Relaxed structures: MnFeNi6

The amount of Li in strained MnFeNi6 was varied, by putting it in place of one Ni atom (next to 4 Mn and 8 Ni) in cells of 32, 16 and 8 atoms. In each cell the atoms and the lattice normal to the strained plane relaxed.

MnFeNi6 (P4/mmm), under -2% of biaxial strain in the (001) plane, spin-polarized, relaxed in PBEsol (VASP):
{"group": "P4/mmm", "cell": {"a": 3.429, "c": 7.159}, "sites": [["Fe", "1b", 0, 0, 0.5], ["Mn", "1a", 0, 0, 0], ["Ni", "1c", 0.5, 0.5, 0], ["Ni", "1d", 0.5, 0.5, 0.5], ["Ni", "4i", 0, 0.5, 0.2535]]}

Li substituting for Ni (next to 4 Mn and 8 Ni) in MnFeNi6 (P4/mmm), under -2% of biaxial strain in the (001) plane, 4.17% Li, spin-polarized, relaxed in PBEsol (VASP):
{"group": "I4/mmm", "cell": {"a": 6.858, "c": 14.325}, "sites": [["Fe", "8f", 0.25, 0.25, 0.25], ["Li", "2b", 0, 0, 0.5], ["Mn", "8h", 0.2492, 0.2492, 0], ["Ni", "2a", 0, 0, 0], ["Ni", "4c", 0, 0.5, 0], ["Ni", "4d", 0, 0.5, 0.25], ["Ni", "4e", 0, 0, 0.2511], ["Ni", "16n", 0, 0.2498, 0.1269], ["Ni", "16n", 0, 0.2511, 0.3728]]}

Li substituting for Ni (next to 4 Mn and 8 Ni) in MnFeNi6 (P4/mmm), under -2% of biaxial strain in the (001) plane, 8.33% Li, spin-polarized, relaxed in PBEsol (VASP):
{"group": "I4/mmm", "cell": {"a": 4.849, "c": 14.332}, "sites": [["Fe", "4d", 0, 0.5, 0.25], ["Li", "2a", 0, 0, 0], ["Mn", "4c", 0, 0.5, 0], ["Ni", "2b", 0, 0, 0.5], ["Ni", "4e", 0, 0, 0.2477], ["Ni", "16m", 0.2484, 0.2484, 0.3727]]}

Li substituting for Ni (next to 4 Mn and 8 Ni) in MnFeNi6 (P4/mmm), under -2% of biaxial strain in the (001) plane, 16.7% Li, spin-polarized, relaxed in PBEsol (VASP):
8
Lattice="-3.4288 0 0 0 -3.4288 0 0 0 7.1703" pbc="T T T"
Li -1.714 -1.714 0
Mn 0 0 0
Ni 0 -1.714 1.831
Ni -1.714 0 1.831
Ni -1.714 -1.714 3.585
Fe 0 0 3.585
Ni 0 -1.714 5.339
Ni -1.714 0 5.339
